ScZnSn (Pnma)

The starting structure is a calculated one from the Alexandria database (agm002184963).

We optimised the atoms and lattice with plane-wave r2SCAN in our DFT code, keeping the symmetry. We then ran the hybrid HSE06 (our DFT code) on the result. For comparison we relaxed it with PBEsol (our DFT code) and the machine-learned potential PET-MAD-S 1.6.

Computing times, on virtual CPUs of a shared Intel Xeon server
Method | k-points | One run
r2SCAN (our DFT code) | 5×7×4 | 2.2 min on 1 CPU
r2SCAN (VASP) | 5×7×4 | not given
PBEsol (our DFT code) | 5×7×4 | 1.7 min on 1 CPU
r2SCAN+D3(BJ)-ATM (our DFT code) | 5×7×4 | 83 s on 1 CPU
HSE06 (our DFT code) | 5×7×4 | 1.7 min on 8 CPUs
HSEsol (our DFT code) | 5×7×4 | 2 min on 8 CPUs
PET-MAD-S 1.6 | n/a | under 1 s on 1 CPU
One run is the wall time to compute the 12-atom cell from scratch, at fixed geometry with those k-points, plus any analysis of its bands, orbitals and charges, which differs between methods.

HSE06 tends to make a metal's bands too wide and its moments too large, so a GGA is often nearer to measurement. The density of states is a broadened average over interpolated bands, and can be 20% or more from the value at the Fermi level itself.

data_ScZnSn
_symmetry_space_group_name_H-M 'Pnma'
_symmetry_Int_Tables_number 62
_cell_length_a 6.797
_cell_length_b 4.298
_cell_length_c 8.278
_cell_angle_alpha 90
_cell_angle_beta 90
_cell_angle_gamma 90
loop_
_atom_site_label
_atom_site_fract_x
_atom_site_fract_y
_atom_site_fract_z
Sc1 0.0047 0.25 0.8032
Zn1 0.1964 0.25 0.4059
Sn1 0.2822 0.25 0.0902

Property | Method and value
Formation energy (eV/atom) | r2SCAN gives −0.474, PBEsol gives −0.486, PET-MAD-S 1.6 gives −0.487
Volume per atom (Å³) | r2SCAN gives 20.15, PBEsol gives 19.58, PET-MAD-S 1.6 gives 20.06
Bulk modulus (GPa) | PBEsol gives 79, PET-MAD-S 1.6 gives 73
Density of states within 0.4 eV of E_F (states/eV per atom) | r2SCAN gives 0.50, HSE06 gives 0.42, PBEsol gives 0.52
Shear modulus (GPa) | PBEsol gives 36, PET-MAD-S 1.6 gives 35
Debye temperature from elasticity (K) | PBEsol gives 290, PET-MAD-S 1.6 gives 289
Highest phonon at Γ (cm⁻¹) | PBEsol gives 222, PET-MAD-S 1.6 gives 219

It has no band gap in r2SCAN, and the states at the Fermi level are mainly Sc d. It has none in HSE06 or HSEsol either.

At 0 K, PBEsol finds no imaginary vibration at the zone centre.